Relaxed structures: Pt3TeSe5

In Pt3TeSe5, one Se atom in 20 (site 3 of 5) was replaced by P, Sb or Bi. All runs used one cell of 36 atoms, in which the atoms and the lattice relaxed.

P substituting for Se (site 3 of 5) in Pt3TeSe5 (P3m1), 1 in 20, relaxed in PBE+D3(BJ) (VASP):
{"group": "P3m1", "cell": {"a": 7.63, "c": 14.477}, "sites": [["P", "1a", 0, 0, 0.5784], ["Pt", "1b", "1/3", "2/3", 0.0057], ["Pt", "1b", "1/3", "2/3", 0.3347], ["Pt", "1b", "1/3", "2/3", 0.6566], ["Pt", "3d", 0.328, 0.164, 0.6552], ["Pt", "3d", 0.333, 0.1665, 0.3329], ["Pt", "3d", 0.3333, 0.1667, 0.0059], ["Se", "1a", 0, 0, 0.2462], ["Se", "1a", 0, 0, 0.9195], ["Se", "1c", "2/3", "1/3", 0.0936], ["Se", "1c", "2/3", "1/3", 0.4191], ["Se", "3d", 0.0001, 0.5001, 0.5669], ["Se", "3d", 0.0014, 0.5007, 0.2471], ["Se", "3d", 0.1646, 0.3292, 0.421], ["Se", "3d", 0.1667, 0.3335, 0.0932], ["Se", "3d", 0.5005, 0.0009, 0.919], ["Te", "1c", "2/3", "1/3", 0.759], ["Te", "3d", 0.1659, 0.3317, 0.7546]]}

Sb substituting for Se (site 3 of 5) in Pt3TeSe5 (P3m1), 1 in 20, relaxed in PBE+D3(BJ) (VASP):
{"group": "P3m1", "cell": {"a": 7.661, "c": 14.568}, "sites": [["Pt", "1b", "1/3", "2/3", 0.0073], ["Pt", "1b", "1/3", "2/3", 0.3308], ["Pt", "1b", "1/3", "2/3", 0.658], ["Pt", "3d", 0.3327, 0.1664, 0.0068], ["Pt", "3d", 0.3337, 0.1669, 0.3303], ["Pt", "3d", 0.3409, 0.1705, 0.6602], ["Sb", "1a", 0, 0, 0.5625], ["Se", "1a", 0, 0, 0.2438], ["Se", "1a", 0, 0, 0.9208], ["Se", "1c", "2/3", "1/3", 0.0935], ["Se", "1c", "2/3", "1/3", 0.4166], ["Se", "3d", 0.1653, 0.3307, 0.4164], ["Se", "3d", 0.1664, 0.3328, 0.093], ["Se", "3d", 0.5002, 0.0003, 0.9213], ["Se", "3d", 0.5003, 0.0005, 0.245], ["Se", "3d", 0.5012, 0.0025, 0.5704], ["Te", "1c", "2/3", "1/3", 0.7718], ["Te", "3d", 0.1658, 0.3315, 0.7551]]}

Bi substituting for Se (site 3 of 5) in Pt3TeSe5 (P3m1), 1 in 20, relaxed in PBE+D3(BJ) (VASP):
{"group": "P3m1", "cell": {"a": 7.665, "c": 14.683}, "sites": [["Bi", "1a", 0, 0, 0.5591], ["Pt", "1b", "1/3", "2/3", 0.008], ["Pt", "1b", "1/3", "2/3", 0.328], ["Pt", "1b", "1/3", "2/3", 0.6593], ["Pt", "3d", 0.3324, 0.1662, 0.0072], ["Pt", "3d", 0.3342, 0.1671, 0.3282], ["Pt", "3d", 0.3456, 0.1728, 0.6635], ["Se", "1a", 0, 0, 0.2423], ["Se", "1a", 0, 0, 0.9217], ["Se", "1c", "2/3", "1/3", 0.0931], ["Se", "1c", "2/3", "1/3", 0.4145], ["Se", "3d", 0.1663, 0.3327, 0.4129], ["Se", "3d", 0.1663, 0.3327, 0.0927], ["Se", "3d", 0.5002, 0.0003, 0.9224], ["Se", "3d", 0.5006, 0.0012, 0.2432], ["Se", "3d", 0.5018, 0.0035, 0.5729], ["Te", "1c", "2/3", "1/3", 0.7776], ["Te", "3d", 0.1658, 0.3315, 0.7558]]}

Bi substituting for Se (site 3 of 5) in Pt3TeSe5 (P3m1), 1 in 20, relaxed in r2SCAN+rVV10 (VASP):
{"group": "P3m1", "cell": {"a": 7.62, "c": 15.617}, "sites": [["Bi", "1a", 0, 0, 0.5612], ["Pt", "1b", "1/3", "2/3", 0.0089], ["Pt", "1b", "1/3", "2/3", 0.3303], ["Pt", "1b", "1/3", "2/3", 0.6573], ["Pt", "3d", 0.3329, 0.1665, 0.0079], ["Pt", "3d", 0.3337, 0.1669, 0.33], ["Pt", "3d", 0.3446, 0.1723, 0.6604], ["Se", "1a", 0, 0, 0.2486], ["Se", "1a", 0, 0, 0.9274], ["Se", "1c", "2/3", "1/3", 0.0888], ["Se", "1c", "2/3", "1/3", 0.4114], ["Se", "3d", 0.1657, 0.3314, 0.4108], ["Se", "3d", 0.1663, 0.3326, 0.0889], ["Se", "3d", 0.5002, 0.0003, 0.9272], ["Se", "3d", 0.5002, 0.0004, 0.2496], ["Se", "3d", 0.5019, 0.0037, 0.5757], ["Te", "1c", "2/3", "1/3", 0.7724], ["Te", "3d", 0.1651, 0.3302, 0.7475]]}

Bi substituting for Se (site 3 of 5) in Pt3TeSe5 (P3m1), 1 in 20, relaxed in rev-vdW-DF2 (CP2K):
{"group": "P3m1", "cell": {"a": 7.706, "c": 15.561}, "sites": [["Bi", "1a", 0, 0, 0.5595], ["Pt", "1b", "1/3", "2/3", 0.0101], ["Pt", "1b", "1/3", "2/3", 0.3279], ["Pt", "1b", "1/3", "2/3", 0.6567], ["Pt", "3d", 0.3327, 0.1664, 0.0094], ["Pt", "3d", 0.3339, 0.167, 0.328], ["Pt", "3d", 0.3465, 0.1733, 0.6606], ["Se", "1a", 0, 0, 0.2453], ["Se", "1a", 0, 0, 0.9272], ["Se", "1c", "2/3", "1/3", 0.0918], ["Se", "1c", "2/3", "1/3", 0.4112], ["Se", "3d", 0.1662, 0.3323, 0.4099], ["Se", "3d", 0.1664, 0.3327, 0.0917], ["Se", "3d", 0.5001, 0.0002, 0.9275], ["Se", "3d", 0.5005, 0.0009, 0.2461], ["Se", "3d", 0.5019, 0.0039, 0.5743], ["Te", "1c", "2/3", "1/3", 0.7746], ["Te", "3d", 0.1655, 0.3311, 0.7511]]}
